Relaxed structures: Mg2SnGeO6

In Mg2SnGeO6, one Ge atom in 4 was replaced by Si, Ga or In. All runs used one cell of 40 atoms, in which the atoms and the lattice relaxed.

Si substituting for Ge in Mg2SnGeO6 (R3), 1 in 4, relaxed in PBEsol (VASP):
{"group": "R3", "cell": {"a": 10.219, "c": 13.803}, "sites": [["Ge", "9b", 0.0004, 0.5001, 0.1514], ["Mg", "3a", 0, 0, 0.3587], ["Mg", "3a", 0, 0, 0.643], ["Mg", "9b", 0.1667, 0.3349, 0.9762], ["Mg", "9b", 0.168, 0.8313, 0.6931], ["O", "9b", 0.0171, 0.8582, 0.0889], ["O", "9b", 0.0197, 0.3506, 0.0843], ["O", "9b", 0.0221, 0.1873, 0.5787], ["O", "9b", 0.0235, 0.687, 0.5797], ["O", "9b", 0.1427, 0.0058, 0.2427], ["O", "9b", 0.1492, 0.6701, 0.0849], ["O", "9b", 0.1629, 0.4764, 0.579], ["O", "9b", 0.1646, 0.1489, 0.7523], ["Si", "3a", 0, 0, 0.154], ["Sn", "3a", 0, 0, 0.853], ["Sn", "9b", 0.0034, 0.5018, 0.8527]]}

Ga substituting for Ge in Mg2SnGeO6 (R3), 1 in 4, spin-polarized, relaxed in PBEsol (VASP):
{"group": "R3", "cell": {"a": 10.28, "c": 13.893}, "sites": [["Ga", "3a", 0, 0, 0.1467], ["Ge", "9b", 0.0005, 0.5007, 0.1516], ["Mg", "3a", 0, 0, 0.3556], ["Mg", "3a", 0, 0, 0.6424], ["Mg", "9b", 0.0006, 0.5011, 0.3589], ["Mg", "9b", 0.0015, 0.5019, 0.6437], ["O", "9b", 0.0169, 0.3492, 0.0867], ["O", "9b", 0.0213, 0.844, 0.0831], ["O", "9b", 0.0229, 0.1873, 0.5791], ["O", "9b", 0.0234, 0.6883, 0.5786], ["O", "9b", 0.1496, 0.0025, 0.2489], ["O", "9b", 0.1513, 0.6679, 0.0862], ["O", "9b", 0.1644, 0.1473, 0.7524], ["O", "9b", 0.1648, 0.4769, 0.5793], ["Sn", "3a", 0, 0, 0.8524], ["Sn", "9b", 0.0016, 0.5005, 0.8526]]}

In substituting for Ge in Mg2SnGeO6 (R3), 1 in 4, spin-polarized, relaxed in PBEsol (VASP):
{"group": "R3", "cell": {"a": 10.355, "c": 13.972}, "sites": [["Ge", "9b", 0.1667, 0.8325, 0.4853], ["In", "3a", 0, 0, 0.1437], ["Mg", "3a", 0, 0, 0.3561], ["Mg", "3a", 0, 0, 0.6426], ["Mg", "9b", 0.0011, 0.5016, 0.6414], ["Mg", "9b", 0.0049, 0.5039, 0.3576], ["O", "9b", 0.0014, 0.8212, 0.421], ["O", "9b", 0.0045, 0.1564, 0.2526], ["O", "9b", 0.0154, 0.3482, 0.0886], ["O", "9b", 0.0231, 0.6884, 0.5774], ["O", "9b", 0.0237, 0.8307, 0.08], ["O", "9b", 0.0249, 0.1874, 0.5799], ["O", "9b", 0.1642, 0.1455, 0.7524], ["O", "9b", 0.1667, 0.4778, 0.58], ["Sn", "3a", 0, 0, 0.852], ["Sn", "9b", 0.169, 0.3384, 0.1857]]}
